Relaxed structures: RbPbBr3

Hydrostatic pressure was applied to RbPbBr3. The atoms and the lattice relaxed at each pressure.

RbPbBr3 (Pm-3m), at 2 GPa, relaxed in PBE (Quantum ESPRESSO):
{"group": "Pm-3m", "cell": {"a": 5.813}, "sites": [["Br", "3c", 0, 0.5, 0.5], ["Pb", "1b", 0.5, 0.5, 0.5], ["Rb", "1a", 0, 0, 0]]}

RbPbBr3 (Pm-3m), at 4 GPa, relaxed in PBE (Quantum ESPRESSO):
{"group": "Pm-3m", "cell": {"a": 5.692}, "sites": [["Br", "3c", 0, 0.5, 0.5], ["Pb", "1b", 0.5, 0.5, 0.5], ["Rb", "1a", 0, 0, 0]]}

RbPbBr3 (Pm-3m), at 6 GPa, relaxed in PBE (Quantum ESPRESSO):
{"group": "Pm-3m", "cell": {"a": 5.597}, "sites": [["Br", "3c", 0, 0.5, 0.5], ["Pb", "1b", 0.5, 0.5, 0.5], ["Rb", "1a", 0, 0, 0]]}
